Tetragonal Ba2Ca2InGa3Al4 from first principles

Ba2Ca2InGa3Al4 was built from BaSrGa2Al2 (P4mm) by replacing 25% of the Ga by In in an ordered pattern, then replacing Sr by Ca.

The DFT code relaxed the cell in PBEsol, with the DFT code's soft PAW datasets, plane waves to 420 eV, Gaussian smearing of 0.1 eV. A copy was also relaxed with the hybrid HSE06 and the machine-learned potential PET-OMat-S.

Computing times, on virtual CPUs of a shared AMD EPYC server
Method | k-points | One run
PBEsol | 6×6×6 | 50 s on 1 CPU
r2SCAN | 6×6×6 | 68 s on 1 CPU
HSE06 | 6×6×6 | 73 s on 8 CPUs
PET-OMat-S | n/a | under 1 s on 1 CPU
One run is the wall time to compute the 12-atom cell from scratch, at fixed geometry with those k-points, plus any analysis of its bands, orbitals and charges, which differs between methods.

HSE06 tends to make a metal's bands too wide and its moments too large, so a GGA is often nearer to measurement. The density of states is a broadened average over interpolated bands, and can be 20% or more from the value at the Fermi level itself.

Property | Method and value
Formation energy (eV/atom) | PBEsol gives −0.387, HSE06 gives −0.399, PET-OMat-S gives −0.369
Volume per atom (Å³) | PBEsol gives 25.38, HSE06 gives 26.42, PET-OMat-S gives 27.10
Bulk modulus (GPa) | PBEsol gives 36, PET-OMat-S gives 29
Density of states within 0.4 eV of E_F (states/eV per atom) | PBEsol gives 0.38, HSE06 gives 0.26
Shear modulus (GPa) | PBEsol gives 24, PET-OMat-S gives 19

It has no band gap in PBEsol. It has none in HSE06 either.

At 0 K, PBEsol finds no imaginary vibration at the zone centre.

The crystal is tetragonal (I4mm). Its primitive cell in fractional coordinates:
a, b, c = 6.218, 6.218, 9.023 Å; α, β, γ = 110.16°, 110.16°, 90°
Al 0.0777 0.0777 0.6713
Al 0.5936 0.5936 0.6713
Al 0.5936 0.0777 0.6713
Al 0.0777 0.5936 0.6713
In 0.2267 0.2267 0.4535
Ga 0.729 0.729 0.4579
Ga 0.4356 0.9356 0.8711
Ga 0.9356 0.4356 0.8711
Ca 0.1833 0.6833 0.3667
Ca 0.6833 0.1833 0.3667
Ba 0.004 0.004 0.0079
Ba 0.503 0.503 0.0059